Relaxed structures: La2Ir4GeSi3

One point defect at a time was put into La2Ir4GeSi3: Si vacancy (5-fold site); La vacancy; Ir interstitial. The perfect cell has 30 atoms. Its lattice was held, and the atoms relaxed.

A neutral Si vacancy (5-fold site) in La2Ir4GeSi3 (P-4m2), 30-atom cell, relaxed in r2SCAN:
29
Lattice="4.2269 4.2269 0 -8.4537 4.2269 0 0 0 9.9905" pbc="T T T"
Ir 0.002 0.008 0.041
Ir -2.107 2.115 0.041
Ir 2.107 2.112 0.041
Ir -0.002 4.219 0.041
Si -6.352 4.24 1.231
Si -2.102 4.213 1.231
Si 2.113 4.227 1.198
La -4.251 2.13 2.471
La 0 2.113 2.54
La -4.202 6.324 2.471
Ir 2.113 4.227 3.64
Ir -6.332 4.227 3.69
Ir -2.122 4.226 3.69
Ge -2.253 2.094 4.982
Si -4.227 4.227 5.042
Si 0.012 4.341 4.975
Ge -2.113 6.34 5.021
Ge -6.2 6.36 4.982
Si -4.239 8.34 4.975
Ir 0 2.113 5.922
Ir -4.277 2.144 6.4
Ir -4.177 6.309 6.4
La -1.973 4.08 7.5
La 2.113 4.227 7.52
La -6.481 4.374 7.5
Si 0.012 6.326 8.811
Si -4.239 6.354 8.811
Ir -4.227 4.227 9.988
Ir -2.113 6.34 9.987

A neutral Si vacancy (5-fold site) in La2Ir4GeSi3 (P-4m2), 30-atom cell, relaxed in PBEsol:
29
Lattice="4.1969 4.1969 0 -8.3938 4.1969 0 0 0 9.9445" pbc="T T T"
Ir -0.001 0.037 0.025
Ir -2.063 2.097 0.025
Ir 2.063 2.1 0.025
Ir 0.001 4.159 0.025
Si -6.305 4.209 1.233
Si -2.088 4.185 1.233
Si 2.098 4.197 1.209
La 0 2.098 2.527
La -4.185 6.292 2.453
La -0.012 6.299 2.453
Ir 2.098 4.197 3.63
Ir -6.286 4.2 3.665
Ir -2.107 4.194 3.665
Ge -2.21 2.083 4.963
Si -4.197 4.197 5.011
Si 0.007 4.281 4.954
Ge -6.184 6.311 4.963
Ge -2.098 6.295 4.987
Si -4.204 8.309 4.954
Ir 0 2.098 5.985
Ir -4.241 2.121 6.362
Ir -4.152 6.273 6.362
La -1.989 4.079 7.47
La 2.098 4.197 7.49
La -6.405 4.315 7.47
Si -4.218 6.318 8.764
Si 0.021 6.273 8.764
Ir -4.197 4.197 9.94
Ir -2.098 6.295 9.938

A neutral La vacancy in La2Ir4GeSi3 (P-4m2), 30-atom cell, relaxed in r2SCAN:
29
Lattice="4.2269 4.2269 0 -8.4537 4.2269 0 0 0 9.9905" pbc="T T T"
Ir -0.001 0.006 0.035
Ir -2.107 2.114 0.032
Ir 2.107 2.113 0.032
Ir 0.001 4.221 0.035
Si -6.346 4.231 1.255
Si -2.108 4.223 1.255
Si 2.113 4.227 1.258
La -4.217 2.115 2.55
La -4.237 6.339 2.55
Ir -6.384 4.248 3.679
Ir -2.069 4.206 3.679
Ir 2.113 4.227 3.691
Si -0.019 0.066 4.969
Ge -2.026 2.106 4.951
Ge 2.026 2.121 4.951
Si -4.227 4.227 4.958
Si 0.019 4.161 4.969
Ge -2.113 6.34 4.972
Ir -4.198 2.107 6.252
Ir -4.256 6.347 6.252
Ir 0 2.113 6.383
La -6.339 4.217 7.441
La -2.115 4.237 7.441
La 2.113 4.227 7.468
Si 0.022 6.321 8.75
Si -4.249 6.36 8.75
Si 0 2.113 8.797
Ir -4.227 4.227 9.981
Ir -2.113 6.34 9.982

A neutral La vacancy in La2Ir4GeSi3 (P-4m2), 30-atom cell, relaxed in PBEsol:
29
Lattice="4.1969 4.1969 0 -8.3938 4.1969 0 0 0 9.9445" pbc="T T T"
Ir 0 0.004 0.028
Ir -2.093 2.099 0.027
Ir 2.093 2.098 0.027
Ir 0 4.192 0.028
Si -6.299 4.2 1.258
Si -2.094 4.194 1.258
Si 2.098 4.197 1.261
La -4.191 2.103 2.531
La -4.203 6.291 2.531
Ir -6.337 4.216 3.661
Ir -2.057 4.177 3.661
Ir 2.098 4.197 3.671
Ge -2.022 2.092 4.933
Ge 2.022 2.105 4.933
Si -4.197 4.197 4.935
Si -0.018 0.053 4.952
Si 0.018 4.144 4.952
Ge -2.098 6.295 4.951
Ir -4.17 2.093 6.232
Ir -4.224 6.301 6.232
Ir 0 2.098 6.355
La -6.295 4.189 7.412
La -2.099 4.205 7.412
La 2.098 4.197 7.44
Si 0 2.098 8.746
Si -4.216 6.312 8.695
Si 0.019 6.279 8.695
Ir -4.197 4.197 9.934
Ir -2.098 6.295 9.935

A neutral Ir interstitial in La2Ir4GeSi3 (P-4m2), 30-atom cell, relaxed in r2SCAN:
31
Lattice="4.2269 4.2269 0 -8.4537 4.2269 0 0 0 9.9905" pbc="T T T"
Si -6.345 4.196 0.864
Si -2.085 4.236 1.141
Si 2.234 4.258 1.194
La 0.053 2.371 2.413
La -4.303 2.195 2.505
La -4.428 5.883 2.527
Ir -7.773 4.061 2.71
Ir -1.983 4.208 3.544
Ir 2.178 4.331 3.563
Ir -5.9 4.317 4.5
Ge -2.089 2.133 4.93
Si 0.095 4.3 4.925
Ge 2.069 2.389 5.016
Si 4.167 4.222 5.022
Ge -2.085 6.19 5.007
Si -3.735 4.143 5.143
Ir -0.008 2.168 6.216
Ir -4.259 6.244 6.17
Ir -4.192 2.106 6.268
La -6.383 4.188 7.402
La 2.144 4.305 7.422
La -1.95 4.207 7.49
Si 0.034 2.083 8.639
Si -4.232 6.345 8.555
Si -4.196 2.141 8.656
Ir -2.111 6.291 9.843
Ir -2.094 2.118 9.925
Ir 2.136 2.151 9.863
Ir -4.181 4.235 9.878
Ir 0.059 4.242 9.905
Ir -4.239 8.429 9.859

A neutral Ir interstitial in La2Ir4GeSi3 (P-4m2), 30-atom cell, relaxed in PBEsol:
31
Lattice="4.1969 4.1969 0 -8.3938 4.1969 0 0 0 9.9445" pbc="T T T"
Si -6.285 4.164 0.877
Si -2.066 4.206 1.144
Si 2.221 4.228 1.195
La 0.06 2.361 2.393
La -4.269 2.179 2.492
La -4.401 5.821 2.517
Ir -7.74 4.018 2.692
Ir -1.966 4.171 3.526
Ir 2.169 4.312 3.544
Ir -5.869 4.295 4.465
Ge -2.073 2.115 4.916
Si 0.09 4.268 4.899
Ge 2.043 2.383 4.983
Si 4.154 4.198 5.013
Ge -2.086 6.157 4.967
Si -3.71 4.11 5.122
Ir -4.243 6.199 6.137
Ir -4.177 2.088 6.238
Ir -0.008 2.158 6.202
La -6.329 4.16 7.38
La 2.13 4.275 7.391
La -1.939 4.18 7.455
Si -4.2 6.3 8.505
Si -4.165 2.124 8.607
Si 0.036 2.07 8.599
Ir 2.126 2.138 9.824
Ir -4.142 4.206 9.827
Ir -2.096 6.244 9.797
Ir -4.204 8.367 9.816
Ir -2.077 2.103 9.88
Ir 0.063 4.213 9.86
